Relaxed structures: Sn11PbSi2O16

A second Pb atom was put on Sn sites at different distances from the first, in Pb-doped Sn6SiO8. All runs used one cell of 30 atoms, in which the atoms and the lattice relaxed.

Sn11PbSi2O16 (Pmm2), relaxed in HSE06:
{"group": "Pmm2", "cell": {"a": 7.359, "b": 7.418, "c": 10.303}, "sites": [["O", "2e", 0.2153, 0, 0.896], ["O", "2e", 0.3161, 0, 0.1627], ["O", "2f", 0.1836, 0.5, 0.6583], ["O", "2f", 0.2946, 0.5, 0.3955], ["O", "2g", 0, 0.2022, 0.1027], ["O", "2g", 0, 0.3182, 0.8423], ["O", "2h", 0.5, 0.1829, 0.3459], ["O", "2h", 0.5, 0.2969, 0.6045], ["Pb", "1a", 0, 0, 0.7455], ["Si", "1b", 0, 0.5, 0.7507], ["Si", "1c", 0.5, 0, 0.2533], ["Sn", "1a", 0, 0, 0.2412], ["Sn", "1d", 0.5, 0.5, 0.2564], ["Sn", "1d", 0.5, 0.5, 0.7436], ["Sn", "4i", 0.2396, 0.2373, 0.9986], ["Sn", "4i", 0.2622, 0.2629, 0.4997]]}

Sn11PbSi2O16 (Pmm2), relaxed in PBEsol:
{"group": "Pmm2", "cell": {"a": 7.296, "b": 7.353, "c": 10.214}, "sites": [["O", "2e", 0.2212, 0, 0.8932], ["O", "2e", 0.3139, 0, 0.161], ["O", "2f", 0.1857, 0.5, 0.6575], ["O", "2f", 0.2891, 0.5, 0.3927], ["O", "2g", 0, 0.2074, 0.1057], ["O", "2g", 0, 0.316, 0.8437], ["O", "2h", 0.5, 0.1852, 0.346], ["O", "2h", 0.5, 0.2916, 0.6071], ["Pb", "1a", 0, 0, 0.743], ["Si", "1b", 0, 0.5, 0.7511], ["Si", "1c", 0.5, 0, 0.2527], ["Sn", "1a", 0, 0, 0.2444], ["Sn", "1d", 0.5, 0.5, 0.2532], ["Sn", "1d", 0.5, 0.5, 0.7467], ["Sn", "4i", 0.2427, 0.24, 0.999], ["Sn", "4i", 0.2591, 0.2603, 0.4998]]}

Sn11PbSi2O16 (Pmm2), relaxed in r2SCAN:
{"group": "Pmm2", "cell": {"a": 7.346, "b": 7.409, "c": 10.269}, "sites": [["O", "2e", 0.2167, 0, 0.8952], ["O", "2e", 0.3156, 0, 0.1623], ["O", "2f", 0.1841, 0.5, 0.6581], ["O", "2f", 0.2939, 0.5, 0.3952], ["O", "2g", 0, 0.2026, 0.1031], ["O", "2g", 0, 0.3177, 0.8426], ["O", "2h", 0.5, 0.1833, 0.3461], ["O", "2h", 0.5, 0.2963, 0.6052], ["Pb", "1a", 0, 0, 0.7436], ["Si", "1b", 0, 0.5, 0.7509], ["Si", "1c", 0.5, 0, 0.2532], ["Sn", "1a", 0, 0, 0.2423], ["Sn", "1d", 0.5, 0.5, 0.2553], ["Sn", "1d", 0.5, 0.5, 0.7451], ["Sn", "4i", 0.2404, 0.2379, 0.9985], ["Sn", "4i", 0.2614, 0.2623, 0.5]]}

Sn5PbSiO8 (P1), close pair, relaxed in HSE06:
30
Lattice="-0.0018 -5.3248 -5.2764 0.0194 5.2858 -5.238 10.7712 0.0211 -0.0189" pbc="T T T"
Sn 8.296 -0.077 -10.428
O 1.046 -1.033 -9.345
O 1.82 1.6 -8.752
Sn 0.22 0.351 -8.036
Si 8.057 -2.621 -7.935
Si 2.721 2.585 -7.81
Sn 5.444 -0.399 -7.74
O 9.037 -3.534 -7.007
O 7.147 -1.609 -6.99
O 3.63 1.654 -6.779
O 6.429 0.936 -6.457
O 4.318 -1.159 -6.164
O 9.663 4.113 -6.219
Sn 10.625 -2.812 -5.725
Sn 5.345 2.474 -5.571
Sn 7.882 -0.138 -5.403
Sn 2.918 0.102 -5.242
Sn 10.648 2.83 -4.918
Sn 5.211 -2.51 -4.821
O 9.767 -4.156 -4.35
O 4.399 1.167 -4.236
O 6.46 -0.986 -4.12
O 8.971 3.629 -3.661
O 3.72 -1.803 -3.488
O 7.056 1.755 -3.535
Pb 0.032 -0.347 -2.664
Sn 5.613 0.366 -2.742
O 1.737 -1.71 -1.706
O 1.049 1.067 -1.286
Pb 2.579 -0.022 -0.122

Sn5PbSiO8 (P1), close pair, relaxed in PBEsol:
30
Lattice="-0.0309 -5.2412 -5.1564 0.0055 5.199 -5.1148 10.4777 0.0369 0.0255" pbc="T T T"
Sn 7.957 -0.102 -10.108
O 1.102 -1.069 -9.15
O 8.775 -1.576 -8.609
Sn 0.171 0.214 -7.815
Si 7.811 -2.559 -7.716
Sn 5.148 -0.305 -7.574
Si 2.591 2.522 -7.627
O 6.855 -1.623 -6.729
O 3.504 1.526 -6.662
O 1.588 3.445 -6.705
O 6.24 0.997 -6.329
O 9.319 4.032 -6.097
O 4.118 -1.201 -6
Sn 10.326 -2.715 -5.464
Sn 5.144 2.483 -5.36
Sn 7.718 -0.053 -5.285
Sn 2.737 -0.018 -4.959
Sn 0.036 2.721 -4.985
Sn 5.159 -2.499 -4.715
O 9.431 -4.083 -4.145
O 6.36 -0.969 -3.956
O 4.201 1.153 -4.033
O 1.702 -3.592 -3.552
O 6.863 1.776 -3.534
O 3.604 -1.678 -3.349
Pb 10.382 -0.154 -2.657
Sn 5.471 0.349 -2.582
O 8.78 1.685 -1.651
O 1.069 1.134 -1.317
Pb 2.611 0.057 -0.155

Sn5PbSiO8 (P1), close pair, relaxed in r2SCAN:
30
Lattice="-0.0435 -5.2974 -5.2136 -0.0011 5.2675 -5.1844 10.6788 0.0425 0.0448" pbc="T T T"
Sn 8.144 -0.103 -10.187
O 1.06 -1.013 -9.281
O 8.904 -1.623 -8.745
O 1.756 1.627 -8.71
Sn 0.193 0.309 -7.945
Si 7.967 -2.586 -7.813
Si 2.614 2.573 -7.69
Sn 5.29 -0.449 -7.629
O 7.015 -1.626 -6.85
O 1.608 3.52 -6.812
O 3.504 1.606 -6.678
O 6.29 0.937 -6.403
O 9.532 4.118 -6.122
O 4.23 -1.197 -6.001
Sn 10.47 -2.757 -5.572
Sn 5.204 2.48 -5.528
Sn 7.791 -0.065 -5.343
Sn 2.836 0.044 -5.042
Sn 0.004 2.802 -4.992
Sn 5.191 -2.494 -4.651
O 9.646 -4.136 -4.217
O 4.329 1.182 -4.129
O 6.417 -0.933 -4.006
O 7.027 1.785 -3.531
O 3.655 -1.734 -3.341
Pb 10.605 -0.205 -2.645
Sn 5.591 0.441 -2.643
O 8.968 1.761 -1.68
O 1.042 1.117 -1.319
Pb 2.607 0.061 -0.174

Sn5PbSiO8 (P-4m2), middle pair, relaxed in HSE06:
{"group": "P-4m2", "cell": {"a": 7.445, "c": 10.217}, "sites": [["O", "4j", 0, 0.2106, 0.1036], ["O", "4j", 0, 0.3181, 0.8379], ["O", "4k", 0.1828, 0.5, 0.6541], ["O", "4k", 0.2981, 0.5, 0.3939], ["Pb", "2e", 0, 0, 0.2557], ["Si", "2g", 0, 0.5, 0.7474], ["Sn", "2f", 0.5, 0.5, 0.2525], ["Sn", "4h", 0.2365, 0.2365, 0], ["Sn", "4i", 0.2656, 0.2656, 0.5]]}

Sn5PbSiO8 (P-4m2), middle pair, relaxed in PBEsol:
{"group": "P-4m2", "cell": {"a": 7.382, "c": 10.123}, "sites": [["O", "4j", 0, 0.2161, 0.6067], ["O", "4j", 0, 0.3158, 0.34], ["O", "4k", 0.1851, 0.5, 0.1543], ["O", "4k", 0.2929, 0.5, 0.8911], ["Pb", "2e", 0, 0, 0.2413], ["Si", "2g", 0, 0.5, 0.2483], ["Sn", "2f", 0.5, 0.5, 0.2511], ["Sn", "4h", 0.2628, 0.2628, 0], ["Sn", "4i", 0.2392, 0.2392, 0.5]]}

Sn5PbSiO8 (P-4m2), middle pair, relaxed in r2SCAN:
{"group": "P-4m2", "cell": {"a": 7.439, "c": 10.166}, "sites": [["O", "4j", 0, 0.2114, 0.1045], ["O", "4j", 0, 0.3176, 0.8384], ["O", "4k", 0.1833, 0.5, 0.6541], ["O", "4k", 0.2976, 0.5, 0.3931], ["Pb", "2e", 0, 0, 0.2579], ["Si", "2g", 0, 0.5, 0.7476], ["Sn", "2f", 0.5, 0.5, 0.2506], ["Sn", "4h", 0.237, 0.237, 0], ["Sn", "4i", 0.265, 0.265, 0.5]]}

Sn5PbSiO8 (Imm2), far pair, relaxed in HSE06:
{"group": "Imm2", "cell": {"a": 7.378, "b": 7.486, "c": 10.216}, "sites": [["O", "4c", 0.1839, 0.5, 0.6627], ["O", "4c", 0.2143, 0, 0.8945], ["O", "4d", 0, 0.1993, 0.1043], ["O", "4d", 0, 0.3185, 0.8463], ["Pb", "2a", 0, 0, 0.741], ["Si", "2b", 0, 0.5, 0.7541], ["Sn", "2a", 0, 0, 0.245], ["Sn", "8e", 0.2372, 0.2342, 0.9986]]}

Sn5PbSiO8 (Imm2), far pair, relaxed in PBEsol:
{"group": "Imm2", "cell": {"a": 7.316, "b": 7.422, "c": 10.131}, "sites": [["O", "4c", 0.1861, 0.5, 0.6613], ["O", "4c", 0.2202, 0, 0.8917], ["O", "4d", 0, 0.2045, 0.1071], ["O", "4d", 0, 0.3162, 0.8467], ["Pb", "2a", 0, 0, 0.7385], ["Si", "2b", 0, 0.5, 0.7538], ["Sn", "2a", 0, 0, 0.2482], ["Sn", "8e", 0.2405, 0.2366, 0.9989]]}

Sn5PbSiO8 (Imm2), far pair, relaxed in r2SCAN:
{"group": "Imm2", "cell": {"a": 7.368, "b": 7.481, "c": 10.167}, "sites": [["O", "4c", 0.1845, 0.5, 0.6624], ["O", "4c", 0.2157, 0, 0.8936], ["O", "4d", 0, 0.1996, 0.1051], ["O", "4d", 0, 0.3181, 0.8466], ["Pb", "2a", 0, 0, 0.7388], ["Si", "2b", 0, 0.5, 0.7542], ["Sn", "2a", 0, 0, 0.2467], ["Sn", "8e", 0.238, 0.2346, 0.9987]]}
